Orthorhombic Nb8Cr2Sn3Si3 from first principles

The starting structure is that of Nb10Sn3Ge3 (Fmm2), with the Nb on one of its sites replaced by Cr, and Ge replaced by Si.

Method
VASP relaxed the atoms and the lattice in PBE, with PBE PAW potentials (Si, Cr_pv, Nb_pv, Sn_d), a 520 eV cutoff, Gaussian smearing of 0.1 eV and 6×6×6 k-points along the computed cell's own vectors. The spins are collinear and spin–orbit coupling is left out, so no moment has an orbital part. An atom's moment is the part within a sphere round it, so the atoms' moments needn't add up to the cell's. In a test, such moments on V to Ni lay typically 0.2 to 0.4 μB from measured ordered moments. In a test, a search of spin orders like the one below ended with antiparallel spins for three in four known antiferromagnets, and with parallel ones for seven in eight ferromagnets.

Computing times, on virtual CPUs of a shared Intel Xeon server
Method | k-points | Work | Runs | Total CPU time
PBE (VASP) | 6×6×6 | 1 cell of 16 atoms, relaxed | 7 | 9.4 h
A total includes any relaxation, mostly from another method's geometry, and further runs for band edges, spin states, other properties or references, whose cells and meshes can differ.

The PBE formation energy is against the pure elements, each relaxed by the same method, and has no fitted corrections. In a test on known compounds, such values lay typically 0.05 eV per atom from measured enthalpies, and over 0.18 in one case of ten. It doesn't show whether the crystal is stable against other compounds.

Structure
The crystal is orthorhombic (Fmm2). Its 16-atom cell in extended XYZ format, in Å:
16
Lattice="-5.1235 0 0 2.5617 0 7.3565 2.5617 7.3375 0" pbc="T T T"
Si 1.281 3.669 3.739
Si -1.281 3.669 3.739
Si 0 0 2.468
Cr 0 4.742 5.672
Cr 2.562 2.596 5.672
Nb 0 2.554 1.643
Nb -2.562 1.546 2.616
Nb 2.562 5.844 4.621
Nb 0 5.791 2.616
Nb 0 1.493 4.621
Nb -2.562 4.784 1.643
Nb -3.844 0 0.164
Nb -1.28 0 0.164
Sn -2.562 0 4.972
Sn 2.562 4.779 7.251
Sn 0 2.558 7.251

Spin moments in μB, in the same order of atoms:
PBE: 0.00 0.00 0.00 2.13 −2.13 0.09 0.03 −0.22 −0.03 0.22 −0.09 0.00 0.00 0.00 0.00 0.00

Results
Net spin moment of the 16-atom cell: PBE gives 0.00 μB
Formation energy: PBE gives −0.270 eV/atom
Volume: PBE gives 17.28 Å³ per atom

In PBE the state given has antiparallel spins that cancel, and no gap or one of under 0.1 eV. Its spins started with sizes of 3 μB on Cr. The crystal was first relaxed from a start with parallel spins, and one other pattern of signs was then tried at that geometry. That lay 6 meV per atom of Cr below the first state, so it was relaxed in its turn and is the one given. The first had parallel spins, with a net moment of 2.76 μB for this cell. So small a difference leaves the true order open. The relaxation kept the symmetry of the atoms and their starting spins. Any distortions of under 0.02 Å were then averaged out.